Relaxed structures: Zn2SSe

In Zn2SSe, a fraction x of the Zn atoms was replaced by Mg. Every composition used one cell of 8 atoms with 4 of these sites, and the atoms and the lattice relaxed.

Zn2SSe (Pmn21), relaxed in PBEsol (VASP):
{"group": "Pmn2_1", "cell": {"a": 3.888, "b": 7.785, "c": 5.488}, "sites": [["S", "2a", 0, 0.3809, 0.7494], ["Se", "2a", 0, 0.8702, 0.7512], ["Zn", "2a", 0, 0.1347, 0.9877], ["Zn", "2a", 0, 0.6163, 0.0118]]}

Zn2SSe (Pmn21), relaxed in LDA (GPAW):
{"group": "Pmn2_1", "cell": {"a": 3.835, "b": 7.679, "c": 5.413}, "sites": [["S", "2a", 0, 0.381, 0.7494], ["Se", "2a", 0, 0.8702, 0.7511], ["Zn", "2a", 0, 0.1347, 0.9874], ["Zn", "2a", 0, 0.6162, 0.0121]]}

Zn2SSe (Pmn21), relaxed in r2SCAN (GPAW):
{"group": "Pmn2_1", "cell": {"a": 3.9, "b": 7.809, "c": 5.506}, "sites": [["S", "2a", 0, 0.3807, 0.7497], ["Se", "2a", 0, 0.8702, 0.7508], ["Zn", "2a", 0, 0.1343, 0.9876], ["Zn", "2a", 0, 0.6164, 0.0118]]}

Zn2SSe (Pmn21), relaxed in HSEsol (VASP):
{"group": "Pmn2_1", "cell": {"a": 3.882, "b": 7.773, "c": 5.495}, "sites": [["S", "2a", 0, 0.3807, 0.7499], ["Se", "2a", 0, 0.87, 0.7506], ["Zn", "2a", 0, 0.1338, 0.9875], ["Zn", "2a", 0, 0.6167, 0.0119]]}

Zn2SSe (Pmn21), relaxed in HSE06 (VASP):
{"group": "Pmn2_1", "cell": {"a": 3.93, "b": 7.867, "c": 5.562}, "sites": [["S", "2a", 0, 0.3807, 0.7499], ["Se", "2a", 0, 0.8701, 0.7506], ["Zn", "2a", 0, 0.134, 0.9877], ["Zn", "2a", 0, 0.6167, 0.0118]]}

MgZn3S2Se2 (Pm), relaxed in PBEsol (VASP):
{"group": "Pm", "cell": {"a": 5.58, "b": 3.94, "c": 7.868, "beta": 90.07}, "sites": [["Mg", "1a", 0.0151, 0, 0.3848], ["S", "1a", 0.7412, 0, 0.6273], ["S", "1b", 0.2703, 0.5, 0.38], ["Se", "1a", 0.7439, 0, 0.1223], ["Se", "1b", 0.2438, 0.5, 0.8695], ["Zn", "1a", 0.9856, 0, 0.8658], ["Zn", "1b", 0.4882, 0.5, 0.1279], ["Zn", "1b", 0.5118, 0.5, 0.6224]]}

MgZn3S2Se2 (Pm), relaxed in HSE06 (VASP):
{"group": "Pm", "cell": {"a": 5.633, "b": 3.972, "c": 7.932, "beta": 90.05}, "sites": [["Mg", "1a", 0.0147, 0, 0.3843], ["S", "1a", 0.7434, 0, 0.6256], ["S", "1b", 0.2658, 0.5, 0.3799], ["Se", "1a", 0.7451, 0, 0.1238], ["Se", "1b", 0.2448, 0.5, 0.8698], ["Zn", "1a", 0.9861, 0, 0.8663], ["Zn", "1b", 0.4888, 0.5, 0.1287], ["Zn", "1b", 0.5112, 0.5, 0.6216]]}

MgZnSSe (Pm), relaxed in PBEsol (VASP):
{"group": "Pm", "cell": {"a": 5.665, "b": 3.98, "c": 7.974, "beta": 90.02}, "sites": [["Mg", "1a", 0.0137, 0, 0.3842], ["Mg", "1a", 0.9856, 0, 0.8658], ["S", "1a", 0.7351, 0, 0.6181], ["S", "1b", 0.2641, 0.5, 0.3803], ["Se", "1a", 0.7375, 0, 0.1313], ["Se", "1b", 0.2646, 0.5, 0.8701], ["Zn", "1b", 0.4884, 0.5, 0.1343], ["Zn", "1b", 0.511, 0.5, 0.616]]}

MgZnSSe (Pm), relaxed in LDA (GPAW):
{"group": "Pm", "cell": {"a": 5.607, "b": 3.929, "c": 7.871, "beta": 90.02}, "sites": [["Mg", "1a", 0.0135, 0, 0.3841], ["Mg", "1a", 0.9858, 0, 0.8659], ["S", "1a", 0.7338, 0, 0.6181], ["S", "1b", 0.2655, 0.5, 0.3802], ["Se", "1a", 0.7365, 0, 0.1312], ["Se", "1b", 0.2655, 0.5, 0.8702], ["Zn", "1b", 0.4886, 0.5, 0.1342], ["Zn", "1b", 0.5109, 0.5, 0.6161]]}

MgZnSSe (Pm), relaxed in HSEsol (VASP):
{"group": "Pm", "cell": {"a": 5.655, "b": 3.97, "c": 7.951, "beta": 90.02}, "sites": [["Mg", "1a", 0.0131, 0, 0.3838], ["Mg", "1a", 0.9862, 0, 0.8662], ["S", "1a", 0.7367, 0, 0.6185], ["S", "1b", 0.2628, 0.5, 0.3801], ["Se", "1a", 0.7385, 0, 0.1311], ["Se", "1b", 0.2632, 0.5, 0.8702], ["Zn", "1b", 0.4887, 0.5, 0.1338], ["Zn", "1b", 0.5107, 0.5, 0.6163]]}

MgZnSSe (Pm), relaxed in HSE06 (VASP):
{"group": "Pm", "cell": {"a": 5.696, "b": 4.008, "c": 8.029, "beta": 90.01}, "sites": [["Mg", "1a", 0.0129, 0, 0.3838], ["Mg", "1a", 0.9864, 0, 0.8661], ["S", "1a", 0.7387, 0, 0.6186], ["S", "1b", 0.2608, 0.5, 0.3801], ["Se", "1a", 0.7402, 0, 0.1309], ["Se", "1b", 0.2615, 0.5, 0.8703], ["Zn", "1b", 0.4891, 0.5, 0.134], ["Zn", "1b", 0.5104, 0.5, 0.6162]]}

Mg3ZnS2Se2 (Pm), relaxed in PBEsol (VASP):
{"group": "Pm", "cell": {"a": 5.688, "b": 4.024, "c": 8.151, "beta": 90.17}, "sites": [["Mg", "1a", 0.0119, 0, 0.8659], ["Mg", "1b", 0.4885, 0.5, 0.6085], ["Mg", "1b", 0.5154, 0.5, 0.1396], ["S", "1a", 0.2424, 0, 0.6119], ["S", "1b", 0.7702, 0.5, 0.3816], ["Se", "1a", 0.2406, 0, 0.1388], ["Se", "1b", 0.7393, 0.5, 0.8692], ["Zn", "1a", 0.9918, 0, 0.3844]]}

Mg3ZnS2Se2 (Pm), relaxed in HSE06 (VASP):
{"group": "Pm", "cell": {"a": 5.722, "b": 4.044, "c": 8.16, "beta": 90.12}, "sites": [["Mg", "1a", 0.0108, 0, 0.8661], ["Mg", "1b", 0.4886, 0.5, 0.6105], ["Mg", "1b", 0.5142, 0.5, 0.1383], ["S", "1a", 0.2443, 0, 0.6139], ["S", "1b", 0.7656, 0.5, 0.3812], ["Se", "1a", 0.2428, 0, 0.1366], ["Se", "1b", 0.7417, 0.5, 0.8695], ["Zn", "1a", 0.992, 0, 0.3839]]}

Mg2SSe (Pmn21), relaxed in PBEsol (VASP):
{"group": "Pmn2_1", "cell": {"a": 4.095, "b": 8.21, "c": 5.773}, "sites": [["Mg", "2a", 0, 0.1338, 0.9868], ["Mg", "2a", 0, 0.6157, 0.0124], ["S", "2a", 0, 0.3809, 0.7494], ["Se", "2a", 0, 0.869, 0.7514]]}

Mg2SSe (Pmn21), relaxed in mBEEF (VASP):
{"group": "Pmn2_1", "cell": {"a": 4.095, "b": 8.205, "c": 5.78}, "sites": [["Mg", "2a", 0, 0.1336, 0.9879], ["Mg", "2a", 0, 0.6163, 0.0114], ["S", "2a", 0, 0.3805, 0.7498], ["Se", "2a", 0, 0.8697, 0.7509]]}

Mg2SSe (Pmn21), relaxed in HSEsol (VASP):
{"group": "Pmn2_1", "cell": {"a": 4.075, "b": 8.168, "c": 5.756}, "sites": [["Mg", "2a", 0, 0.1335, 0.9872], ["Mg", "2a", 0, 0.616, 0.012], ["S", "2a", 0, 0.3807, 0.7496], ["Se", "2a", 0, 0.8692, 0.7512]]}

Mg2SSe (Pmn21), relaxed in HSE06 (VASP):
{"group": "Pmn2_1", "cell": {"a": 4.097, "b": 8.211, "c": 5.79}, "sites": [["Mg", "2a", 0, 0.1336, 0.9873], ["Mg", "2a", 0, 0.616, 0.0119], ["S", "2a", 0, 0.3807, 0.7497], ["Se", "2a", 0, 0.8693, 0.7511]]}
